Relaxed structures: Ti2Mo2CN

In Ti2Mo2CN, every Mo atom was replaced by Al, V or W. Each began in the structure of Ti2Mo2CN, and the atoms and the lattice relaxed within its symmetry.

Ti2Mo2CN (Imm2), relaxed in r2SCAN (our DFT code):
{"group": "Imm2", "cell": {"a": 4.196, "b": 4.238, "c": 8.416}, "sites": [["C", "2b", 0, 0.5, 0.7515], ["Mo", "2a", 0, 0, 0.744], ["Mo", "2b", 0, 0.5, 0.5049], ["N", "2a", 0, 0, 0.4959], ["Ti", "2a", 0, 0, 0.2591], ["Ti", "2b", 0, 0.5, 0.9946]]}

Ti2Mo2CN (Imm2), relaxed in SG4 (VASP):
{"group": "Imm2", "cell": {"a": 4.181, "b": 4.194, "c": 8.37}, "sites": [["C", "2b", 0, 0.5, 0.7519], ["Mo", "2a", 0, 0, 0.7432], ["Mo", "2b", 0, 0.5, 0.5053], ["N", "2a", 0, 0, 0.4962], ["Ti", "2a", 0, 0, 0.2585], ["Ti", "2b", 0, 0.5, 0.9948]]}

Ti2Mo2CN (Imm2), relaxed in LDA (VASP):
{"group": "Imm2", "cell": {"a": 4.153, "b": 4.18, "c": 8.302}, "sites": [["C", "2b", 0, 0.5, 0.7515], ["Mo", "2a", 0, 0, 0.7441], ["Mo", "2b", 0, 0.5, 0.5042], ["N", "2a", 0, 0, 0.4966], ["Ti", "2a", 0, 0, 0.2582], ["Ti", "2b", 0, 0.5, 0.9953]]}

Ti2Mo2CN (Imm2), relaxed in r2SCAN+SOC (our DFT code):
{"group": "Imm2", "cell": {"a": 4.193, "b": 4.242, "c": 8.411}, "sites": [["C", "2b", 0, 0.5, 0.7514], ["Mo", "2a", 0, 0, 0.7444], ["Mo", "2b", 0, 0.5, 0.5046], ["N", "2a", 0, 0, 0.496], ["Ti", "2a", 0, 0, 0.2591], ["Ti", "2b", 0, 0.5, 0.9946]]}

Ti2Mo2CN (Imm2), relaxed in HSE06 (our DFT code):
{"group": "Imm2", "cell": {"a": 4.158, "b": 4.216, "c": 8.375}, "sites": [["C", "2b", 0, 0.5, 0.7516], ["Mo", "2a", 0, 0, 0.744], ["Mo", "2b", 0, 0.5, 0.5048], ["N", "2a", 0, 0, 0.4956], ["Ti", "2a", 0, 0, 0.2595], ["Ti", "2b", 0, 0.5, 0.9944]]}

Ti2Mo2CN (Imm2), relaxed in optB88-vdW (SIESTA):
{"group": "Imm2", "cell": {"a": 4.207, "b": 4.283, "c": 8.397}, "sites": [["C", "2b", 0, 0.5, 0.7514], ["Mo", "2a", 0, 0, 0.7472], ["Mo", "2b", 0, 0.5, 0.502], ["N", "2a", 0, 0, 0.4961], ["Ti", "2a", 0, 0, 0.2574], ["Ti", "2b", 0, 0.5, 0.9959]]}

Ti2Al2CN (Imm2), relaxed in r2SCAN (our DFT code):
{"group": "Imm2", "cell": {"a": 3.978, "b": 4.179, "c": 8.779}, "sites": [["Al", "2a", 0, 0, 0.265], ["Al", "2b", 0, 0.5, 0.9873], ["C", "2b", 0, 0.5, 0.7527], ["N", "2a", 0, 0, 0.4948], ["Ti", "2a", 0, 0, 0.7337], ["Ti", "2b", 0, 0.5, 0.5165]]}

Ti2Al2CN (Imm2), relaxed in PBEsol (our DFT code):
{"group": "Imm2", "cell": {"a": 4.0, "b": 4.149, "c": 8.691}, "sites": [["Al", "2a", 0, 0, 0.2625], ["Al", "2b", 0, 0.5, 0.9892], ["C", "2b", 0, 0.5, 0.7536], ["N", "2a", 0, 0, 0.495], ["Ti", "2a", 0, 0, 0.7337], ["Ti", "2b", 0, 0.5, 0.516]]}

Ti2Al2CN (Imm2), relaxed in SG4 (VASP):
{"group": "Imm2", "cell": {"a": 3.996, "b": 4.15, "c": 8.687}, "sites": [["Al", "2a", 0, 0, 0.2625], ["Al", "2b", 0, 0.5, 0.9892], ["C", "2b", 0, 0.5, 0.7536], ["N", "2a", 0, 0, 0.4949], ["Ti", "2a", 0, 0, 0.734], ["Ti", "2b", 0, 0.5, 0.5158]]}

Ti2Al2CN (Imm2), relaxed in LDA (VASP):
{"group": "Imm2", "cell": {"a": 3.965, "b": 4.128, "c": 8.638}, "sites": [["Al", "2a", 0, 0, 0.263], ["Al", "2b", 0, 0.5, 0.9893], ["C", "2b", 0, 0.5, 0.7536], ["N", "2a", 0, 0, 0.4946], ["Ti", "2a", 0, 0, 0.7336], ["Ti", "2b", 0, 0.5, 0.5158]]}

Ti2Al2CN (Imm2), relaxed in r2SCAN+SOC (our DFT code):
{"group": "Imm2", "cell": {"a": 3.978, "b": 4.179, "c": 8.782}, "sites": [["Al", "2a", 0, 0, 0.2651], ["Al", "2b", 0, 0.5, 0.9873], ["C", "2b", 0, 0.5, 0.7527], ["N", "2a", 0, 0, 0.4947], ["Ti", "2a", 0, 0, 0.7335], ["Ti", "2b", 0, 0.5, 0.5166]]}

Ti2Al2CN (Imm2), relaxed in HSE06 (our DFT code):
{"group": "Imm2", "cell": {"a": 3.975, "b": 4.149, "c": 8.772}, "sites": [["Al", "2a", 0, 0, 0.2657], ["Al", "2b", 0, 0.5, 0.9875], ["C", "2b", 0, 0.5, 0.7523], ["N", "2a", 0, 0, 0.4944], ["Ti", "2a", 0, 0, 0.7319], ["Ti", "2b", 0, 0.5, 0.5183]]}

Ti2V2CN (Imm2), relaxed in PBEsol (our DFT code):
{"group": "Imm2", "cell": {"a": 3.899, "b": 4.235, "c": 8.533}, "sites": [["C", "2b", 0, 0.5, 0.7493], ["N", "2a", 0, 0, 0.5007], ["Ti", "2a", 0, 0, 0.7366], ["Ti", "2b", 0, 0.5, 0.5105], ["V", "2a", 0, 0, 0.2733], ["V", "2b", 0, 0.5, 0.9796]]}

Ti2V2CN (Imm2), relaxed in SG4 (VASP):
{"group": "Imm2", "cell": {"a": 3.902, "b": 4.237, "c": 8.532}, "sites": [["C", "2b", 0, 0.5, 0.7494], ["N", "2a", 0, 0, 0.5007], ["Ti", "2a", 0, 0, 0.7367], ["Ti", "2b", 0, 0.5, 0.5104], ["V", "2a", 0, 0, 0.2729], ["V", "2b", 0, 0.5, 0.9799]]}

Ti2V2CN (Imm2), relaxed in LDA (VASP):
{"group": "Imm2", "cell": {"a": 3.883, "b": 4.204, "c": 8.477}, "sites": [["C", "2b", 0, 0.5, 0.7492], ["N", "2a", 0, 0, 0.5008], ["Ti", "2a", 0, 0, 0.7369], ["Ti", "2b", 0, 0.5, 0.51], ["V", "2a", 0, 0, 0.2728], ["V", "2b", 0, 0.5, 0.9803]]}

Ti2V2CN (Imm2), relaxed in r2SCAN+SOC (our DFT code):
{"group": "Imm2", "cell": {"a": 3.91, "b": 4.28, "c": 8.598}, "sites": [["C", "2b", 0, 0.5, 0.7492], ["N", "2a", 0, 0, 0.501], ["Ti", "2a", 0, 0, 0.7365], ["Ti", "2b", 0, 0.5, 0.5106], ["V", "2a", 0, 0, 0.2743], ["V", "2b", 0, 0.5, 0.9784]]}

Ti2V2CN (Imm2), relaxed in HSE06 (our DFT code):
{"group": "Imm2", "cell": {"a": 3.874, "b": 4.27, "c": 8.539}, "sites": [["C", "2b", 0, 0.5, 0.7496], ["N", "2a", 0, 0, 0.5008], ["Ti", "2a", 0, 0, 0.7362], ["Ti", "2b", 0, 0.5, 0.5107], ["V", "2a", 0, 0, 0.2753], ["V", "2b", 0, 0.5, 0.9774]]}

Ti2W2CN (Imm2), relaxed in r2SCAN (our DFT code):
{"group": "Imm2", "cell": {"a": 4.215, "b": 4.333, "c": 8.062}, "sites": [["C", "2b", 0, 0.5, 0.7449], ["N", "2a", 0, 0, 0.5024], ["Ti", "2a", 0, 0, 0.2539], ["Ti", "2b", 0, 0.5, 0.9993], ["W", "2a", 0, 0, 0.7634], ["W", "2b", 0, 0.5, 0.4861]]}

Ti2W2CN (Imm2), relaxed in PBEsol (our DFT code):
{"group": "Imm2", "cell": {"a": 4.188, "b": 4.257, "c": 8.147}, "sites": [["C", "2b", 0, 0.5, 0.7479], ["N", "2a", 0, 0, 0.5001], ["Ti", "2a", 0, 0, 0.2554], ["Ti", "2b", 0, 0.5, 0.9975], ["W", "2a", 0, 0, 0.7559], ["W", "2b", 0, 0.5, 0.4932]]}

Ti2W2CN (Imm2), relaxed in SG4 (VASP):
{"group": "Imm2", "cell": {"a": 4.19, "b": 4.257, "c": 8.153}, "sites": [["C", "2b", 0, 0.5, 0.7481], ["N", "2a", 0, 0, 0.4999], ["Ti", "2a", 0, 0, 0.2552], ["Ti", "2b", 0, 0.5, 0.9977], ["W", "2a", 0, 0, 0.756], ["W", "2b", 0, 0.5, 0.4932]]}

Ti2W2CN (Imm2), relaxed in LDA (VASP):
{"group": "Imm2", "cell": {"a": 4.162, "b": 4.247, "c": 8.08}, "sites": [["C", "2b", 0, 0.5, 0.7479], ["N", "2a", 0, 0, 0.5001], ["Ti", "2a", 0, 0, 0.2545], ["Ti", "2b", 0, 0.5, 0.9985], ["W", "2a", 0, 0, 0.7576], ["W", "2b", 0, 0.5, 0.4913]]}

Ti2W2CN (Imm2), relaxed in r2SCAN+SOC (our DFT code):
{"group": "Imm2", "cell": {"a": 4.213, "b": 4.328, "c": 8.077}, "sites": [["C", "2b", 0, 0.5, 0.745], ["N", "2a", 0, 0, 0.5024], ["Ti", "2a", 0, 0, 0.2542], ["Ti", "2b", 0, 0.5, 0.999], ["W", "2a", 0, 0, 0.7627], ["W", "2b", 0, 0.5, 0.4868]]}

Ti2W2CN (Imm2), relaxed in HSE06 (our DFT code):
{"group": "Imm2", "cell": {"a": 4.189, "b": 4.334, "c": 8.008}, "sites": [["C", "2b", 0, 0.5, 0.7456], ["N", "2a", 0, 0, 0.5019], ["Ti", "2a", 0, 0, 0.2546], ["Ti", "2b", 0, 0.5, 0.9988], ["W", "2a", 0, 0, 0.7637], ["W", "2b", 0, 0.5, 0.4855]]}

Ti2W2CN (Imm2), relaxed in optB88-vdW (SIESTA):
{"group": "Imm2", "cell": {"a": 4.244, "b": 4.362, "c": 8.089}, "sites": [["C", "2b", 0, 0.5, 0.7451], ["N", "2a", 0, 0, 0.5022], ["Ti", "2a", 0, 0, 0.252], ["Ti", "2b", 0, 0.5, 0.0007], ["W", "2a", 0, 0, 0.7655], ["W", "2b", 0, 0.5, 0.4846]]}
